Relaxed structures: K5AuPAs

In K5AuPAs, every As atom was replaced by Sb or Bi. Each began in the structure of K5AuPAs, and the atoms and the lattice relaxed within its symmetry.

K5AuPAs (P63mc), relaxed in LDA (VASP):
{"group": "P6_3mc", "cell": {"a": 5.53, "c": 18.591}, "sites": [["As", "2b", "1/3", "2/3", 0.3782], ["Au", "2b", "1/3", "2/3", 0.2447], ["K", "2a", 0, 0, 0.1456], ["K", "2a", 0, 0, 0.3521], ["K", "2b", "1/3", "2/3", 0.5515], ["K", "2b", "1/3", "2/3", 0.7561], ["K", "2b", "1/3", "2/3", 0.9528], ["P", "2b", "1/3", "2/3", 0.119]]}

K5AuPSb (P63mc), held on the lattice of K5AuPAs, relaxed in LDA (VASP):
{"group": "P6_3mc", "cell": {"a": 5.53, "c": 18.592}, "sites": [["Au", "2b", "1/3", "2/3", 0.2401], ["K", "2a", 0, 0, 0.1411], ["K", "2a", 0, 0, 0.3429], ["K", "2b", "1/3", "2/3", 0.5596], ["K", "2b", "1/3", "2/3", 0.7618], ["K", "2b", "1/3", "2/3", 0.9561], ["P", "2b", "1/3", "2/3", 0.1165], ["Sb", "2b", "1/3", "2/3", 0.3819]]}
